Relaxed structures from a DFT study of 3C-SiC (F-43m) with Sn on 1.56% of the Si sites (7.6×10²⁰ cm⁻³); periodic array of neutral dopants, at the undoped r2SCAN lattice

They can include metastable forms, forms that only their symmetry keeps from distorting, and reference structures, such as a clean host or a free molecule. Many lattices were held, and may come from another functional.

A doped cell (64 C, 63 Si and 1 Sn atoms), relaxed in r2SCAN on the undoped crystal's lattice:
128
Lattice="0 8.7134 8.7134 8.7134 0 8.7134 8.7134 8.7134 0" pbc="T T T"
Sn 0 0 0
Si 2.208 2.208 0.01
Si 4.357 4.357 0.001
Si 6.505 6.505 0.01
C 3.285 3.285 1.092
C 5.429 5.429 1.092
C 1.203 1.203 1.203
C 7.51 7.51 1.203
Si 2.208 0.01 2.208
Si 0.01 2.208 2.208
Si 4.36 2.181 2.181
Si 2.181 4.36 2.181
Si 6.532 4.353 2.181
Si 4.353 6.532 2.181
Si 8.703 6.505 2.208
Si 6.505 8.703 2.208
C 3.285 1.092 3.285
C 1.092 3.285 3.285
C 5.445 3.268 3.268
C 3.268 5.445 3.268
C 7.621 5.429 3.285
C 5.429 7.621 3.285
C 9.802 7.625 3.266
C 7.625 9.802 3.266
Si 4.357 0.001 4.357
Si 2.181 2.181 4.36
Si 6.532 2.181 4.353
Si 0.001 4.357 4.357
Si 4.357 4.357 4.357
Si 8.712 4.357 4.357
Si 2.181 6.532 4.353
Si 6.532 6.532 4.36
Si 10.892 6.535 4.357
Si 4.357 8.712 4.357
Si 8.713 8.713 4.357
Si 6.535 10.892 4.357
C 5.429 1.092 5.429
C 3.268 3.268 5.445
C 7.621 3.285 5.429
C 1.092 5.429 5.429
C 5.445 5.445 5.445
C 9.803 5.446 5.446
C 3.285 7.621 5.429
C 7.624 7.624 5.445
C 11.981 7.624 5.446
C 5.446 9.803 5.446
C 9.803 9.803 5.445
C 7.624 11.981 5.446
Si 6.505 0.01 6.505
Si 4.353 2.181 6.532
Si 8.703 2.208 6.505
Si 2.181 4.353 6.532
Si 6.532 4.36 6.532
Si 10.892 4.357 6.535
Si 0.01 6.505 6.505
Si 4.36 6.532 6.532
Si 8.713 6.535 6.535
Si 13.069 6.535 6.535
Si 2.208 8.703 6.505
Si 6.535 8.713 6.535
Si 10.892 8.714 6.535
Si 4.357 10.892 6.535
Si 8.714 10.892 6.535
Si 6.535 13.069 6.535
C 7.51 1.203 7.51
C 1.203 7.51 7.51
C 5.429 3.285 7.621
C 9.802 3.266 7.625
C 3.285 5.429 7.621
C 7.624 5.445 7.624
C 11.981 5.446 7.624
C 5.445 7.624 7.624
C 9.803 7.624 7.624
C 14.161 7.625 7.625
C 3.266 9.802 7.625
C 7.624 9.803 7.624
C 11.981 9.803 7.624
C 5.446 11.981 7.624
C 9.803 11.981 7.624
C 7.625 14.161 7.625
Si 6.505 2.208 8.703
Si 4.357 4.357 8.712
Si 8.713 4.357 8.713
Si 2.208 6.505 8.703
Si 6.535 6.535 8.713
Si 10.892 6.535 8.714
Si 4.357 8.713 8.713
Si 8.713 8.713 8.713
Si 13.07 8.713 8.713
Si 6.535 10.892 8.714
Si 10.892 10.892 8.713
Si 8.713 13.07 8.713
C 7.625 3.266 9.802
C 5.446 5.446 9.803
C 9.803 5.445 9.803
C 3.266 7.625 9.802
C 7.624 7.624 9.803
C 11.981 7.624 9.803
C 5.445 9.803 9.803
C 9.803 9.803 9.803
C 14.161 9.802 9.802
C 7.624 11.981 9.803
C 11.981 11.981 9.803
C 9.802 14.161 9.802
Si 6.535 4.357 10.892
Si 4.357 6.535 10.892
Si 8.714 6.535 10.892
Si 6.535 8.714 10.892
Si 10.892 8.713 10.892
Si 8.713 10.892 10.892
Si 13.069 10.892 10.892
Si 10.892 13.069 10.892
C 7.624 5.446 11.981
C 5.446 7.624 11.981
C 9.803 7.624 11.981
C 7.624 9.803 11.981
C 11.981 9.803 11.981
C 9.803 11.981 11.981
C 14.159 11.981 11.981
C 11.981 14.159 11.981
Si 6.535 6.535 13.069
Si 8.713 8.713 13.07
Si 10.892 10.892 13.069
Si 13.07 13.07 13.07
C 7.625 7.625 14.161
C 9.802 9.802 14.161
C 11.981 11.981 14.159
C 14.159 14.159 14.159
